Relaxed structures: Sc6Al2O

Films of Sc6Al2O with (111) faces were cut to different thicknesses. Each has the bulk's composition, and bare surfaces. Indices refer to the conventional cell of the ordered crystal (Fm-3m). The in-plane lattice was held at the bulk's, and all atoms relaxed.

The (111) surface of Sc6Al2O (Fm-3m), 5.1 Å film, relaxed in r2SCAN:
9
Lattice="6.2427 0 0 -3.1214 5.4063 0 0 0 15.5251" pbc="T T F"
Sc 3.121 0.041 6.43
Sc 1.596 2.683 6.43
Sc 4.646 2.683 6.43
Al 0 0 6.701
O 3.121 1.802 7.763
Al 0 3.604 8.825
Sc 1.596 0.922 9.095
Sc 4.646 0.922 9.095
Sc 3.121 3.563 9.095

The (111) surface of Sc6Al2O (Fm-3m), 5.1 Å film, relaxed in PBEsol:
9
Lattice="6.1852 0 0 -3.0926 5.3565 0 0 0 15.5251" pbc="T T F"
Sc 3.093 0.044 6.445
Sc 1.585 2.656 6.445
Sc 4.6 2.656 6.445
Al 0 0 6.72
O 3.093 1.786 7.763
Al 0 3.571 8.805
Sc 1.585 0.915 9.08
Sc 4.6 0.915 9.08
Sc 3.093 3.527 9.08

The (111) surface of Sc6Al2O (Fm-3m), 5.1 Å film, relaxed in r2SCAN+rVV10:
9
Lattice="6.2273 0 0 -3.1137 5.393 0 0 0 15.5251" pbc="T T F"
Sc 3.114 0.04 6.43
Sc 1.592 2.676 6.43
Sc 4.636 2.676 6.43
Al 0 0 6.7
O 3.114 1.798 7.763
Al 0 3.595 8.825
Sc 1.592 0.919 9.095
Sc 4.636 0.919 9.095
Sc 3.114 3.555 9.095

The (111) surface of Sc6Al2O (Fm-3m), 10.1 Å film, relaxed in r2SCAN:
18
Lattice="6.2427 0 0 -3.1214 5.4063 0 0 0 20.5751" pbc="T T F"
Sc 3.121 0.032 6.417
Sc 1.588 2.687 6.417
Sc 4.655 2.687 6.417
Al 0 0 6.583
O 3.121 1.802 7.756
Al 0 3.604 8.946
Sc 1.571 0.907 9
Sc 4.672 0.907 9
Sc 3.121 3.593 9
Sc 0 1.814 11.575
Al 3.121 1.802 11.629
Sc -1.551 4.5 11.575
Sc 1.551 4.5 11.575
O 0 3.604 12.819
Al 0 0 13.992
Sc -1.533 2.719 14.158
Sc 1.533 2.719 14.158
Sc 0 5.375 14.158

The (111) surface of Sc6Al2O (Fm-3m), 10.1 Å film, relaxed in PBEsol:
18
Lattice="6.1852 0 0 -3.0926 5.3565 0 0 0 20.5751" pbc="T T F"
Sc 3.093 0.034 6.471
Sc 1.576 2.661 6.471
Sc 4.609 2.661 6.471
Al 0 0 6.614
O 3.093 1.786 7.773
Sc 1.558 0.899 9.016
Sc 4.627 0.899 9.016
Al 0 3.571 8.961
Sc 3.093 3.558 9.016
Sc 0 1.799 11.559
Al 3.093 1.786 11.615
Sc -1.535 4.457 11.559
Sc 1.535 4.457 11.559
O 0 3.571 12.802
Al 0 0 13.961
Sc -1.517 2.695 14.104
Sc 1.517 2.695 14.104
Sc 0 5.322 14.104

The (111) surface of Sc6Al2O (Fm-3m), 10.1 Å film, relaxed in r2SCAN+rVV10:
18
Lattice="6.2273 0 0 -3.1137 5.393 0 0 0 20.5751" pbc="T T F"
Sc 3.114 0.03 6.423
Sc 1.583 2.681 6.423
Sc 4.644 2.681 6.423
Al 0 0 6.587
O 3.114 1.798 7.759
Al 0 3.595 8.949
Sc 1.567 0.905 9.004
Sc 4.661 0.905 9.004
Sc 3.114 3.584 9.004
Sc 0 1.809 11.571
Al 3.114 1.798 11.626
Sc -1.547 4.488 11.571
Sc 1.547 4.488 11.571
O 0 3.595 12.816
Al 0 0 13.988
Sc -1.53 2.712 14.152
Sc 1.53 2.712 14.152
Sc 0 5.363 14.152

The (111) surface of Sc6Al2O (Fm-3m), 15.2 Å film, relaxed in r2SCAN:
27
Lattice="6.2427 0 0 -3.1214 5.4063 0 0 0 25.6252" pbc="T T F"
Sc 3.121 0.032 6.392
Sc 1.588 2.687 6.392
Sc 4.655 2.687 6.392
Al 0 0 6.559
O 3.121 1.802 7.727
Al 0 3.604 8.929
Sc 1.572 0.908 8.984
Sc 4.671 0.908 8.984
Sc 3.121 3.591 8.984
Sc 0 1.816 11.557
Al 3.121 1.802 11.554
Sc -1.548 4.498 11.557
Sc 1.548 4.498 11.557
O 0 3.604 12.813
Al 0 0 14.071
Sc -1.548 2.71 14.068
Sc 1.548 2.71 14.068
Sc 0 5.392 14.068
Sc 1.549 0.895 16.641
Sc 4.693 0.895 16.641
Sc 3.121 3.617 16.641
Al 0 3.604 16.696
O 0 0 17.898
Al 3.121 1.802 19.066
Sc 0 1.771 19.234
Sc -1.588 4.521 19.234
Sc 1.588 4.521 19.234

The (111) surface of Sc6Al2O (Fm-3m), 15.2 Å film, relaxed in PBEsol:
27
Lattice="6.1852 0 0 -3.0926 5.3565 0 0 0 25.6252" pbc="T T F"
Sc 3.093 0.033 6.469
Sc 1.575 2.662 6.469
Sc 4.61 2.662 6.469
Al 0 0 6.615
O 3.093 1.786 7.769
Sc 1.559 0.9 9.022
Sc 4.626 0.9 9.022
Al 0 3.571 8.966
Sc 3.093 3.556 9.022
Sc 0 1.802 11.569
Al 3.093 1.786 11.563
Sc -1.532 4.456 11.569
Sc 1.532 4.456 11.569
O 0 3.571 12.813
Al 0 0 14.062
Sc -1.532 2.687 14.057
Sc 1.532 2.687 14.057
Sc 0 5.34 14.057
Sc 1.533 0.885 16.603
Sc 4.652 0.885 16.603
Sc 3.093 3.586 16.603
Al 0 3.571 16.659
O 0 0 17.856
Al 3.093 1.786 19.01
Sc 0 1.752 19.156
Sc -1.575 4.48 19.156
Sc 1.575 4.48 19.156

The (111) surface of Sc6Al2O (Fm-3m), 15.2 Å film, relaxed in r2SCAN+rVV10:
27
Lattice="6.2273 0 0 -3.1137 5.393 0 0 0 25.6252" pbc="T T F"
Sc 3.114 0.03 6.403
Sc 1.583 2.681 6.403
Sc 4.644 2.681 6.403
Al 0 0 6.569
O 3.114 1.798 7.736
Al 0 3.595 8.938
Sc 1.568 0.905 8.993
Sc 4.659 0.905 8.993
Sc 3.114 3.583 8.993
Sc 0 1.811 11.559
Al 3.114 1.798 11.557
Sc -1.545 4.487 11.559
Sc 1.545 4.487 11.559
O 0 3.595 12.813
Al 0 0 14.068
Sc -1.545 2.703 14.066
Sc 1.545 2.703 14.066
Sc 0 5.379 14.066
Sc 1.546 0.892 16.632
Sc 4.682 0.892 16.632
Sc 3.114 3.608 16.632
Al 0 3.595 16.687
O 0 0 17.889
Al 3.114 1.798 19.056
Sc 0 1.767 19.222
Sc -1.583 4.509 19.222
Sc 1.583 4.509 19.222

The (111) surface of Sc6Al2O (Fm-3m), 20.2 Å film, relaxed in r2SCAN:
36
Lattice="6.2427 0 0 -3.1214 5.4063 0 0 0 30.6753" pbc="T T F"
Sc 3.121 0.032 6.368
Sc 1.588 2.687 6.368
Sc 4.654 2.687 6.368
Al 0 0 6.536
O 3.121 1.802 7.704
Al 0 3.604 8.906
Sc 1.572 0.907 8.959
Sc 4.671 0.907 8.959
Sc 3.121 3.591 8.959
Sc 0 1.817 11.533
Al 3.121 1.802 11.525
Sc -1.548 4.498 11.533
Sc 1.548 4.498 11.533
O 0 3.604 12.785
Al 0 0 14.058
Sc -1.546 2.711 14.052
Sc 1.546 2.711 14.052
Sc 0 5.39 14.052
Sc 1.546 0.893 16.624
Sc 4.696 0.893 16.624
Al 0 3.604 16.617
Sc 3.121 3.621 16.624
O 0 0 17.89
Sc 0 1.788 19.142
Sc -1.573 4.513 19.142
Sc 1.573 4.513 19.142
Al 3.121 1.802 19.15
Sc 3.121 0.013 21.716
Sc 1.572 2.697 21.716
Sc 4.671 2.697 21.716
Al 0 0 21.77
O 3.121 1.802 22.971
Al 0 3.604 24.139
Sc 1.588 0.917 24.307
Sc 4.654 0.917 24.307
Sc 3.121 3.572 24.307

The (111) surface of Sc6Al2O (Fm-3m), 20.2 Å film, relaxed in PBEsol:
36
Lattice="6.1852 0 0 -3.0926 5.3565 0 0 0 30.6753" pbc="T T F"
Sc 3.093 0.034 6.469
Sc 1.575 2.661 6.469
Sc 4.61 2.661 6.469
Al 0 0 6.616
O 3.093 1.786 7.77
Sc 1.559 0.9 9.022
Sc 4.627 0.9 9.022
Al 0 3.571 8.967
Sc 3.093 3.557 9.022
Sc 0 1.802 11.569
Al 3.093 1.786 11.559
Sc -1.532 4.455 11.569
Sc 1.532 4.455 11.569
O 0 3.571 12.811
Al 0 0 14.071
Sc -1.531 2.687 14.063
Sc 1.531 2.687 14.063
Sc 0 5.339 14.063
Sc 1.531 0.884 16.613
Sc 4.654 0.884 16.613
Al 0 3.571 16.604
Sc 3.093 3.589 16.613
O 0 0 17.865
Sc 0 1.769 19.107
Al 3.093 1.786 19.116
Sc -1.561 4.472 19.107
Sc 1.561 4.472 19.107
Al 0 0 21.708
Sc 3.093 0.014 21.654
Sc 1.559 2.671 21.654
Sc 4.627 2.671 21.654
O 3.093 1.786 22.906
Al 0 3.571 24.06
Sc 1.576 0.91 24.206
Sc 4.61 0.91 24.206
Sc 3.093 3.537 24.206

The (111) surface of Sc6Al2O (Fm-3m), 20.2 Å film, relaxed in r2SCAN+rVV10:
36
Lattice="6.2273 0 0 -3.1137 5.393 0 0 0 30.6753" pbc="T T F"
Sc 3.114 0.031 6.386
Sc 1.583 2.681 6.386
Sc 4.644 2.681 6.386
Al 0 0 6.552
O 3.114 1.798 7.719
Al 0 3.595 8.921
Sc 1.568 0.905 8.975
Sc 4.66 0.905 8.975
Sc 3.114 3.583 8.975
Sc 0 1.811 11.541
Al 3.114 1.798 11.534
Sc -1.545 4.487 11.541
Sc 1.545 4.487 11.541
O 0 3.595 12.791
Al 0 0 14.062
Sc -1.543 2.704 14.055
Sc 1.543 2.704 14.055
Sc 0 5.377 14.055
Sc 1.543 0.891 16.62
Sc 4.684 0.891 16.62
Al 0 3.595 16.614
Sc 3.114 3.611 16.62
O 0 0 17.884
Sc 0 1.784 19.134
Al 3.114 1.798 19.142
Sc -1.569 4.501 19.134
Sc 1.569 4.501 19.134
Sc 3.114 0.013 21.701
Sc 1.568 2.69 21.701
Sc 4.66 2.69 21.701
Al 0 0 21.754
O 3.114 1.798 22.956
Al 0 3.595 24.123
Sc 1.583 0.914 24.29
Sc 4.644 0.914 24.29
Sc 3.114 3.565 24.29
